Relaxed structures: Ge

In pure Ge, one Ge atom in 32 was replaced by C or Ga. All runs used one cell of 32 atoms, in which the atoms and the lattice relaxed.

C substituting for Ge in Ge (Ia-3), 1 in 32, relaxed in LDA (GPAW):
{"group": "R3", "cell": {"a": 9.568, "c": 23.799}, "sites": [["C", "3a", 0, 0, 0.1713], ["Ge", "3a", 0, 0, 0.0871], ["Ge", "3a", 0, 0, 0.3291], ["Ge", "3a", 0, 0, 0.4313], ["Ge", "3a", 0, 0, 0.5721], ["Ge", "3a", 0, 0, 0.6745], ["Ge", "3a", 0, 0, 0.8242], ["Ge", "3a", 0, 0, 0.9254], ["Ge", "9b", 0.0041, 0.2601, 0.442], ["Ge", "9b", 0.0196, 0.2645, 0.6881], ["Ge", "9b", 0.0276, 0.2221, 0.1899], ["Ge", "9b", 0.0453, 0.2771, 0.9377], ["Ge", "9b", 0.0891, 0.6852, 0.9787], ["Ge", "9b", 0.0946, 0.6972, 0.2242], ["Ge", "9b", 0.1033, 0.7049, 0.7274], ["Ge", "9b", 0.1119, 0.7143, 0.4736]]}

Ga substituting for Ge in Ge (Ia-3), 1 in 32, relaxed in LDA (GPAW):
{"group": "R3", "cell": {"a": 9.737, "c": 23.771}, "sites": [["Ga", "3a", 0, 0, 0.3241], ["Ge", "3a", 0, 0, 0.0744], ["Ge", "3a", 0, 0, 0.177], ["Ge", "3a", 0, 0, 0.4274], ["Ge", "3a", 0, 0, 0.5703], ["Ge", "3a", 0, 0, 0.6735], ["Ge", "3a", 0, 0, 0.8239], ["Ge", "3a", 0, 0, 0.9265], ["Ge", "9b", 0.0268, 0.7627, 0.6908], ["Ge", "9b", 0.0309, 0.7662, 0.4417], ["Ge", "9b", 0.0327, 0.7666, 0.192], ["Ge", "9b", 0.0359, 0.7683, 0.9419], ["Ge", "9b", 0.0957, 0.402, 0.2256], ["Ge", "9b", 0.0968, 0.4055, 0.9763], ["Ge", "9b", 0.0979, 0.4021, 0.4748], ["Ge", "9b", 0.1014, 0.4008, 0.7244]]}
